Relaxed structures: Zr5Sn3C

In Zr5Sn3C, one Sn atom in 12 was replaced by In, Sb or Pb. All runs used one cell of 36 atoms, in which the atoms and the lattice relaxed.

Zr5Sn3C (P63/mcm), relaxed in HSE06:
{"group": "P6_3/mcm", "cell": {"a": 8.448, "c": 5.828}, "sites": [["C", "2b", 0, 0, 0], ["Sn", "6g", 0, 0.4043, 0.75], ["Zr", "4d", "1/3", "2/3", 0], ["Zr", "6g", 0, 0.2187, 0.25]]}

Zr5Sn3C (P63/mcm), relaxed in HSEsol:
{"group": "P6_3/mcm", "cell": {"a": 8.384, "c": 5.783}, "sites": [["C", "2b", 0, 0, 0], ["Sn", "6g", 0, 0.4043, 0.75], ["Zr", "4d", "1/3", "2/3", 0], ["Zr", "6g", 0, 0.2196, 0.25]]}

In substituting for Sn in Zr5Sn3C (P63/mcm), 1 in 12, relaxed in r2SCAN:
{"group": "Amm2", "cell": {"a": 11.71, "b": 14.687, "c": 8.486}, "sites": [["C", "4c", 0.1251, 0, 0.9995], ["C", "4c", 0.3752, 0, 0.0005], ["In", "2a", 0, 0, 0.597], ["Sn", "2b", 0.5, 0, 0.5964], ["Sn", "4c", 0.2479, 0, 0.4041], ["Sn", "4d", 0, 0.2017, 0.2014], ["Sn", "4e", 0.5, 0.2021, 0.2019], ["Sn", "8f", 0.2503, 0.2016, 0.798], ["Zr", "2a", 0, 0, 0.2183], ["Zr", "2b", 0.5, 0, 0.2193], ["Zr", "4c", 0.2507, 0, 0.7821], ["Zr", "4d", 0, 0.1092, 0.8906], ["Zr", "4e", 0.5, 0.1097, 0.8908], ["Zr", "8f", 0.125, 0.1671, 0.4995], ["Zr", "8f", 0.2505, 0.1095, 0.1096], ["Zr", "8f", 0.3751, 0.1664, 0.4997]]}

In substituting for Sn in Zr5Sn3C (P63/mcm), 1 in 12, relaxed in PBEsol:
{"group": "Amm2", "cell": {"a": 11.575, "b": 14.551, "c": 8.41}, "sites": [["C", "4c", 0.1248, 0, 0.0004], ["C", "4c", 0.3749, 0, 0.9995], ["In", "2b", 0.5, 0, 0.5973], ["Sn", "2a", 0, 0, 0.5963], ["Sn", "4c", 0.2519, 0, 0.4041], ["Sn", "4d", 0, 0.2022, 0.202], ["Sn", "4e", 0.5, 0.2018, 0.2016], ["Sn", "8f", 0.2498, 0.2017, 0.7979], ["Zr", "2a", 0, 0, 0.2199], ["Zr", "2b", 0.5, 0, 0.2188], ["Zr", "4c", 0.2492, 0, 0.7814], ["Zr", "4d", 0, 0.1099, 0.8906], ["Zr", "4e", 0.5, 0.1096, 0.8905], ["Zr", "8f", 0.125, 0.1664, 0.4997], ["Zr", "8f", 0.2495, 0.1098, 0.1098], ["Zr", "8f", 0.375, 0.167, 0.4995]]}

In substituting for Sn in Zr5Sn3C (P63/mcm), 1 in 12, relaxed in HSE06:
{"group": "Amm2", "cell": {"a": 11.664, "b": 14.634, "c": 8.457}, "sites": [["C", "4c", 0.1251, 0, 0.9996], ["C", "4c", 0.3752, 0, 0.0005], ["In", "2a", 0, 0, 0.5971], ["Sn", "2b", 0.5, 0, 0.5961], ["Sn", "4c", 0.2481, 0, 0.4042], ["Sn", "4d", 0, 0.2017, 0.2014], ["Sn", "4e", 0.5, 0.2023, 0.2021], ["Sn", "8f", 0.2504, 0.2017, 0.7979], ["Zr", "2a", 0, 0, 0.2177], ["Zr", "2b", 0.5, 0, 0.2188], ["Zr", "4c", 0.2508, 0, 0.7828], ["Zr", "4d", 0, 0.109, 0.8909], ["Zr", "4e", 0.5, 0.1095, 0.8911], ["Zr", "8f", 0.1251, 0.1672, 0.4993], ["Zr", "8f", 0.2505, 0.1092, 0.1094], ["Zr", "8f", 0.3751, 0.1664, 0.4997]]}

In substituting for Sn in Zr5Sn3C (P63/mcm), 1 in 12, relaxed in HSEsol:
{"group": "Amm2", "cell": {"a": 11.571, "b": 14.522, "c": 8.393}, "sites": [["C", "4c", 0.1251, 0, 0.9995], ["C", "4c", 0.3752, 0, 0.0005], ["In", "2a", 0, 0, 0.5974], ["Sn", "2b", 0.5, 0, 0.5962], ["Sn", "4c", 0.2483, 0, 0.404], ["Sn", "4d", 0, 0.2017, 0.2013], ["Sn", "4e", 0.5, 0.2022, 0.2021], ["Sn", "8f", 0.2504, 0.2017, 0.7979], ["Zr", "2a", 0, 0, 0.2186], ["Zr", "2b", 0.5, 0, 0.2198], ["Zr", "4c", 0.2508, 0, 0.7817], ["Zr", "4d", 0, 0.1094, 0.8905], ["Zr", "4e", 0.5, 0.1099, 0.8907], ["Zr", "8f", 0.1251, 0.167, 0.4994], ["Zr", "8f", 0.2505, 0.1097, 0.1098], ["Zr", "8f", 0.3751, 0.1664, 0.4998]]}

Sb substituting for Sn in Zr5Sn3C (P63/mcm), 1 in 12, relaxed in r2SCAN:
{"group": "Amm2", "cell": {"a": 11.698, "b": 14.675, "c": 8.474}, "sites": [["C", "4c", 0.1249, 0, 0.9997], ["C", "4c", 0.3748, 0, 0.9995], ["Sb", "2a", 0, 0, 0.5963], ["Sn", "2b", 0.5, 0, 0.5955], ["Sn", "4c", 0.253, 0, 0.4033], ["Sn", "4d", 0, 0.2026, 0.2026], ["Sn", "4e", 0.5, 0.202, 0.2026], ["Sn", "8f", 0.2494, 0.2026, 0.798], ["Zr", "2a", 0, 0, 0.2184], ["Zr", "2b", 0.5, 0, 0.2192], ["Zr", "4c", 0.2494, 0, 0.7798], ["Zr", "4d", 0, 0.1104, 0.8906], ["Zr", "4e", 0.5, 0.1096, 0.8902], ["Zr", "8f", 0.1249, 0.1655, 0.5005], ["Zr", "8f", 0.2497, 0.1098, 0.1094], ["Zr", "8f", 0.3748, 0.1671, 0.5006]]}

Sb substituting for Sn in Zr5Sn3C (P63/mcm), 1 in 12, relaxed in PBEsol:
{"group": "Amm2", "cell": {"a": 11.557, "b": 14.546, "c": 8.397}, "sites": [["C", "4c", 0.1252, 0, 0.9995], ["C", "4c", 0.3752, 0, 0.9998], ["Sb", "2b", 0.5, 0, 0.5961], ["Sn", "2a", 0, 0, 0.5955], ["Sn", "4c", 0.2472, 0, 0.4034], ["Sn", "4d", 0, 0.2019, 0.2025], ["Sn", "4e", 0.5, 0.2025, 0.2024], ["Sn", "8f", 0.2506, 0.2025, 0.7981], ["Zr", "2a", 0, 0, 0.2197], ["Zr", "2b", 0.5, 0, 0.2194], ["Zr", "4c", 0.2508, 0, 0.7793], ["Zr", "4d", 0, 0.1098, 0.8899], ["Zr", "4e", 0.5, 0.1105, 0.8901], ["Zr", "8f", 0.1252, 0.1671, 0.5005], ["Zr", "8f", 0.2504, 0.11, 0.1097], ["Zr", "8f", 0.3751, 0.1655, 0.5004]]}

Sb substituting for Sn in Zr5Sn3C (P63/mcm), 1 in 12, relaxed in HSE06:
{"group": "Amm2", "cell": {"a": 11.648, "b": 14.62, "c": 8.442}, "sites": [["C", "4c", 0.1248, 0, 0.9996], ["C", "4c", 0.3748, 0, 0.9996], ["Sb", "2a", 0, 0, 0.5958], ["Sn", "2b", 0.5, 0, 0.5953], ["Sn", "4c", 0.2528, 0, 0.4037], ["Sn", "4d", 0, 0.2027, 0.2028], ["Sn", "4e", 0.5, 0.2021, 0.2027], ["Sn", "8f", 0.2494, 0.2027, 0.7979], ["Zr", "2a", 0, 0, 0.2181], ["Zr", "2b", 0.5, 0, 0.2189], ["Zr", "4c", 0.2492, 0, 0.78], ["Zr", "4d", 0, 0.1102, 0.8906], ["Zr", "4e", 0.5, 0.1094, 0.8905], ["Zr", "8f", 0.1248, 0.1655, 0.5006], ["Zr", "8f", 0.2496, 0.1095, 0.1092], ["Zr", "8f", 0.3748, 0.167, 0.5005]]}

Sb substituting for Sn in Zr5Sn3C (P63/mcm), 1 in 12, relaxed in HSEsol:
{"group": "Amm2", "cell": {"a": 11.559, "b": 14.509, "c": 8.376}, "sites": [["C", "4c", 0.1252, 0, 0.9996], ["C", "4c", 0.3752, 0, 0.9997], ["Sb", "2b", 0.5, 0, 0.5958], ["Sn", "2a", 0, 0, 0.5952], ["Sn", "4c", 0.2472, 0, 0.4037], ["Sn", "4d", 0, 0.2021, 0.2027], ["Sn", "4e", 0.5, 0.2027, 0.2027], ["Sn", "8f", 0.2506, 0.2027, 0.798], ["Zr", "2a", 0, 0, 0.2198], ["Zr", "2b", 0.5, 0, 0.2192], ["Zr", "4c", 0.2509, 0, 0.7792], ["Zr", "4d", 0, 0.1098, 0.89], ["Zr", "4e", 0.5, 0.1106, 0.8901], ["Zr", "8f", 0.1252, 0.167, 0.5005], ["Zr", "8f", 0.2504, 0.11, 0.1097], ["Zr", "8f", 0.3752, 0.1655, 0.5005]]}

Pb substituting for Sn in Zr5Sn3C (P63/mcm), 1 in 12, relaxed in r2SCAN:
{"group": "Amm2", "cell": {"a": 11.714, "b": 14.689, "c": 8.496}, "sites": [["C", "4c", 0.1249, 0, 0.0002], ["C", "4c", 0.375, 0, 0.9995], ["Pb", "2b", 0.5, 0, 0.5962], ["Sn", "2a", 0, 0, 0.5963], ["Sn", "4c", 0.2493, 0, 0.4035], ["Sn", "4d", 0, 0.2022, 0.2021], ["Sn", "4e", 0.5, 0.2021, 0.2023], ["Sn", "8f", 0.2495, 0.2018, 0.7976], ["Zr", "2a", 0, 0, 0.219], ["Zr", "2b", 0.5, 0, 0.2174], ["Zr", "4c", 0.2483, 0, 0.7822], ["Zr", "4d", 0, 0.1098, 0.8908], ["Zr", "4e", 0.5, 0.1101, 0.892], ["Zr", "8f", 0.1249, 0.1667, 0.4999], ["Zr", "8f", 0.25, 0.1097, 0.1097], ["Zr", "8f", 0.3743, 0.1678, 0.4992]]}

Pb substituting for Sn in Zr5Sn3C (P63/mcm), 1 in 12, relaxed in PBEsol:
{"group": "Amm2", "cell": {"a": 11.579, "b": 14.556, "c": 8.418}, "sites": [["C", "4c", 0.1251, 0, 0.9996], ["C", "4c", 0.3751, 0, 0.0004], ["Pb", "2a", 0, 0, 0.5961], ["Sn", "2b", 0.5, 0, 0.5963], ["Sn", "4c", 0.2506, 0, 0.4036], ["Sn", "4d", 0, 0.2021, 0.2024], ["Sn", "4e", 0.5, 0.2022, 0.2022], ["Sn", "8f", 0.2506, 0.2018, 0.7975], ["Zr", "2a", 0, 0, 0.218], ["Zr", "2b", 0.5, 0, 0.2196], ["Zr", "4c", 0.2515, 0, 0.7816], ["Zr", "4d", 0, 0.1104, 0.8917], ["Zr", "4e", 0.5, 0.11, 0.8906], ["Zr", "8f", 0.1257, 0.1679, 0.4992], ["Zr", "8f", 0.25, 0.1099, 0.1099], ["Zr", "8f", 0.3752, 0.1667, 0.4998]]}

Pb substituting for Sn in Zr5Sn3C (P63/mcm), 1 in 12, relaxed in HSE06:
{"group": "Amm2", "cell": {"a": 11.665, "b": 14.637, "c": 8.464}, "sites": [["C", "4c", 0.125, 0, 0.9996], ["C", "4c", 0.3751, 0, 0.0002], ["Pb", "2a", 0, 0, 0.5959], ["Sn", "2b", 0.5, 0, 0.5959], ["Sn", "4c", 0.2507, 0, 0.4038], ["Sn", "4d", 0, 0.2022, 0.2024], ["Sn", "4e", 0.5, 0.2023, 0.2023], ["Sn", "8f", 0.2505, 0.2019, 0.7975], ["Zr", "2a", 0, 0, 0.217], ["Zr", "2b", 0.5, 0, 0.2185], ["Zr", "4c", 0.2516, 0, 0.7826], ["Zr", "4d", 0, 0.1098, 0.8921], ["Zr", "4e", 0.5, 0.1096, 0.891], ["Zr", "8f", 0.1256, 0.1678, 0.4993], ["Zr", "8f", 0.25, 0.1095, 0.1095], ["Zr", "8f", 0.3751, 0.1667, 0.4999]]}

Pb substituting for Sn in Zr5Sn3C (P63/mcm), 1 in 12, relaxed in HSEsol:
{"group": "Amm2", "cell": {"a": 11.574, "b": 14.526, "c": 8.399}, "sites": [["C", "4c", 0.1249, 0, 0.0002], ["C", "4c", 0.375, 0, 0.9996], ["Pb", "2b", 0.5, 0, 0.596], ["Sn", "2a", 0, 0, 0.596], ["Sn", "4c", 0.2494, 0, 0.4037], ["Sn", "4d", 0, 0.2023, 0.2022], ["Sn", "4e", 0.5, 0.2021, 0.2024], ["Sn", "8f", 0.2494, 0.2019, 0.7975], ["Zr", "2a", 0, 0, 0.2194], ["Zr", "2b", 0.5, 0, 0.2179], ["Zr", "4c", 0.2485, 0, 0.7816], ["Zr", "4d", 0, 0.11, 0.8906], ["Zr", "4e", 0.5, 0.1103, 0.8916], ["Zr", "8f", 0.1249, 0.1667, 0.4999], ["Zr", "8f", 0.25, 0.1099, 0.11], ["Zr", "8f", 0.3744, 0.1678, 0.4993]]}
